GaAlPBi (Pmm2)

This crystal was derived from GaAlAsBi (Pmm2; itself made from GaAs by substitution) by replacing As by P.

How was it computed?
PBE: plane-wave DFT (VASP), gave the structure
PET-MAD-S 1.6: machine-learned potential, relaxed for itself
rSCAN: meta-GGA DFT (VASP), relaxed for itself

Computing times, on virtual CPUs of a shared server
Method | k-points | One run
PBE (VASP) | 8×8×6 | 2.1 min on 1 CPU
rSCAN (VASP) | 8×8×6 | 4.2 min on 1 CPU
PET-MAD-S 1.6 | n/a | 1.5 s on 1 CPU
One run is the wall time to compute the 4-atom cell from scratch, at fixed geometry with those k-points, plus any analysis of its bands, orbitals and charges, which differs between methods.

The formation energy's elemental references include orthorhombic P.

Where are the atoms?
data_GaAlPBi
_symmetry_space_group_name_H-M 'Pmm2'
_symmetry_Int_Tables_number 25
_cell_length_a 4.189
_cell_length_b 4.207
_cell_length_c 6.011
_cell_angle_alpha 90
_cell_angle_beta 90
_cell_angle_gamma 90
loop_
_atom_site_label
_atom_site_fract_x
_atom_site_fract_y
_atom_site_fract_z
Al1 0 0 0.9646
Ga1 0.5 0.5 0.5339
P1 0.5 0 0.7527
Bi1 0 0.5 0.2488

What is known of its stability?
At 0 K, PBE finds no imaginary vibration at the zone centre.

What does the calculation predict?
Property | PBE | PET-MAD-S 1.6 | rSCAN
Formation energy (eV/atom) | −0.127 | −0.197 | −0.194
Volume per atom (Å³) | 26.48 | 25.75 | 25.76
Bulk modulus (GPa) | 52 | 57 | n/a
Shear modulus (GPa) | 29 | 31 | n/a
Debye temperature from elasticity (K) | 262 | 269 | n/a
Highest TO phonon at Γ (cm⁻¹) | 364 | 381 | n/a

It has no band gap in PBE.